Ti3NbCN3 (Pmm2)

Ti3NbCN3 was modelled from Ti3VCN3 (Pmm2; itself made from TiN by substitution) by replacing V by Nb.

Structure relaxed by r2SCAN in our DFT code. Relaxed separately: PBEsol (our DFT code).

Computing times, on virtual CPUs of a shared AMD EPYC server
Method | k-points | One run
r2SCAN (our DFT code) | 14×10×7 | 91 s on 1 CPU
PBEsol (our DFT code) | 14×10×7 | 72 s on 1 CPU
TM (VASP) | 14×10×7 | not given
LAK (VASP) | 14×10×7 | not given
HSE06 (our DFT code) | 11×8×6 | 70 s on 4 CPUs
PBEsol+DMFT (w2dynamics) | 12×8×6 | not given
One run is the wall time to compute the 8-atom cell from scratch, at fixed geometry with those k-points, plus any analysis of its bands, orbitals and charges, which differs between methods. DMFT's k-points and times are for primitive cells, which can have fewer atoms, and one run covers its bands and all the iterations of its loop.

The formation energy's elemental references include diamond-cubic C. The resistivity is only the part that phonons cause in a perfect, ordered crystal, by the Boltzmann equation with harmonic phonons and no thermal expansion. In tests, half of 74 compounds measured 1.1 to 2 times r2SCAN's value, or 1.2 to 2.1 times PBEsol's, in part from their defects. A quarter measured more, carbides often several times as much, and a few about a third less than was computed. The mean over directions is the inverse of the mean conductivity, and is near a polycrystal's value.

The crystal is orthorhombic (Pmm2). Its primitive cell in JSON:
{"lattice_angstrom": [[3.0402, 0.0, 0.0], [0.0, 4.2926, 0.0], [0.0, 0.0, 6.1164]], "species": ["C", "N", "N", "N", "Ti", "Ti", "Ti", "Nb"], "fractional": [[0.0, 0.5, 0.008], [0.0, 0.5, 0.4924], [0.5, 0.0, 0.2523], [0.5, 0.0, 0.7478], [0.0, 0.0, 0.0047], [0.0, 0.0, 0.4942], [0.5, 0.5, 0.2437], [0.5, 0.5, 0.757]]}

At 0 K, r2SCAN finds no imaginary vibration in a supercell of 192 atoms.

Method | Formation energy (eV/atom) | Volume per atom (Å³) | Resistivity from phonons at 300 K (mean over directions), in μΩ cm | Bulk modulus (GPa)
r2SCAN | −1.580 | 9.98 | 25.2 | n/a
PBEsol | −1.547 | 9.77 | 20.2 | 300

It has no band gap in r2SCAN, and the states at the Fermi level are mainly Ti d. It has none in HSE06 either. The tight-binding model GFN1-xTB disagrees on the volume per atom, giving 8.78 Å³. Dynamical mean-field theory (PBEsol+DMFT in w2dynamics; U = 3.1 eV and J = 0.48 eV on Nb d; U = 4.6 eV and J = 0.57 eV on Ti d; a static U of 6 eV on N p) describes the paramagnet at 600 K. Such results depend on U and J, and some true Mott insulators stay metals. The paramagnet is a Fermi liquid. It has a mass enhancement of 1.2 and no large unscreened d moment.